Relaxed structures: ZnGaBi

One point defect at a time was put into ZnGaBi: Zn-on-Bi antisite; N interstitial; H interstitial. The perfect cell has 24 atoms. Its lattice was held, and the atoms relaxed.

A neutral Zn-on-Bi antisite in ZnGaBi (F-43m), 24-atom cell, relaxed in r2SCAN:
{"group": "F-43m", "cell": {"a": 13.223}, "sites": [["Bi", "4b", 0, 0, 0.5], ["Bi", "24g", 0.0025, 0.25, 0.25], ["Ga", "4c", 0.25, 0.25, 0.25], ["Ga", "4d", 0.25, 0.25, 0.75], ["Ga", "24f", 0, 0, 0.238], ["Zn", "4a", 0, 0, 0], ["Zn", "16e", 0.113, 0.113, 0.113], ["Zn", "16e", 0.1242, 0.1242, 0.6242]]}

A neutral Zn-on-Bi antisite in ZnGaBi (F-43m), 24-atom cell, relaxed in PBEsol:
{"group": "F-43m", "cell": {"a": 13.119}, "sites": [["Bi", "4b", 0, 0, 0.5], ["Bi", "24g", 0.0032, 0.25, 0.25], ["Ga", "4c", 0.25, 0.25, 0.25], ["Ga", "4d", 0.25, 0.25, 0.75], ["Ga", "24f", 0, 0, 0.2402], ["Zn", "4a", 0, 0, 0], ["Zn", "16e", 0.1128, 0.1128, 0.1128], ["Zn", "16e", 0.1248, 0.1248, 0.6248]]}

A neutral N interstitial in ZnGaBi (F-43m), 24-atom cell, relaxed in r2SCAN:
25
Lattice="0 6.6116 6.6116 6.6116 0 6.6116 6.6116 6.6116 0" pbc="T T T"
Bi 1.385 1.58 1.24
Bi 4.926 4.717 1.784
Zn 0.371 3.243 3.337
N 3.89 1.464 3.633
Ga 8.809 8.491 4.51
Bi 4.918 8.348 4.681
Ga 4.891 5.178 4.998
Bi 5.359 2.188 5.136
Bi 1.664 5.163 5.1
Bi 8.079 5.541 5.27
Zn 12.708 6.458 6.546
Zn 9.75 9.841 6.661
Zn 5.793 7.028 6.945
Ga 8.287 4.803 8.187
Ga 11.268 8.087 8.192
Bi 8.014 8.291 8.181
Bi 5.002 4.733 8.291
Ga 8.532 11.803 8.288
Ga 4.268 8.409 8.398
Zn 9.686 6.492 9.64
Zn 7.19 10.331 9.973
Zn 10.325 12.727 10.309
Ga 8.452 8.334 11.294
Ga 11.82 11.23 11.616
Zn 9.773 10.026 12.945

A neutral N interstitial in ZnGaBi (F-43m), 24-atom cell, relaxed in PBEsol:
25
Lattice="0 6.5597 6.5597 6.5597 0 6.5597 6.5597 6.5597 0" pbc="T T T"
Bi 1.405 1.551 1.274
Bi 4.903 4.743 1.777
Zn 0.255 3.18 3.292
Zn 7.049 3.674 3.4
N 3.851 1.492 3.543
Ga 8.719 8.444 4.469
Bi 4.883 8.281 4.719
Bi 1.666 5.047 4.971
Ga 4.84 5.106 4.965
Bi 5.319 2.099 5.105
Bi 8.047 5.492 5.242
Zn 9.673 3.388 6.387
Zn 12.758 6.34 6.468
Zn 9.698 9.751 6.598
Zn 5.901 6.891 6.866
Ga 11.292 8.037 8.145
Bi 4.974 4.676 8.205
Ga 8.199 4.839 8.223
Bi 7.975 8.25 8.151
Ga 8.336 11.628 8.156
Ga 4.38 8.379 8.278
Zn 9.696 6.542 9.637
Zn 10.079 12.678 10.003
Ga 8.363 8.272 11.269
Ga 11.526 11.238 11.516

A neutral H interstitial in ZnGaBi (F-43m), 24-atom cell, relaxed in r2SCAN:
{"group": "R3m", "cell": {"a": 9.35, "c": 22.903}, "sites": [["Bi", "3a", 0, 0, 0.3722], ["Bi", "3a", 0, 0, 0.8679], ["Bi", "9b", 0.0026, 0.5013, 0.8721], ["Bi", "9b", 0.1689, 0.3377, 0.7054], ["Ga", "3a", 0, 0, 0.1274], ["Ga", "3a", 0, 0, 0.6551], ["Ga", "9b", 0.0009, 0.5004, 0.622], ["Ga", "9b", 0.0039, 0.5019, 0.1246], ["H", "3a", 0, 0, 0.5842], ["Zn", "3a", 0, 0, 0.4987], ["Zn", "3a", 0, 0, 0.9908], ["Zn", "9b", 0.0068, 0.5034, 0.9977], ["Zn", "9b", 0.1679, 0.3358, 0.8307]]}

A neutral H interstitial in ZnGaBi (F-43m), 24-atom cell, relaxed in PBEsol:
{"group": "R3m", "cell": {"a": 9.277, "c": 22.724}, "sites": [["Bi", "3a", 0, 0, 0.3708], ["Bi", "3a", 0, 0, 0.8684], ["Bi", "9b", 0.1668, 0.3335, 0.2061], ["Bi", "9b", 0.1697, 0.3394, 0.7067], ["Ga", "3a", 0, 0, 0.1274], ["Ga", "3a", 0, 0, 0.6534], ["Ga", "9b", 0.0011, 0.5006, 0.6221], ["Ga", "9b", 0.002, 0.501, 0.1237], ["H", "3a", 0, 0, 0.5806], ["Zn", "3a", 0, 0, 0.4956], ["Zn", "3a", 0, 0, 0.9917], ["Zn", "9b", 0.0037, 0.5019, 0.998], ["Zn", "9b", 0.1684, 0.3369, 0.8319]]}
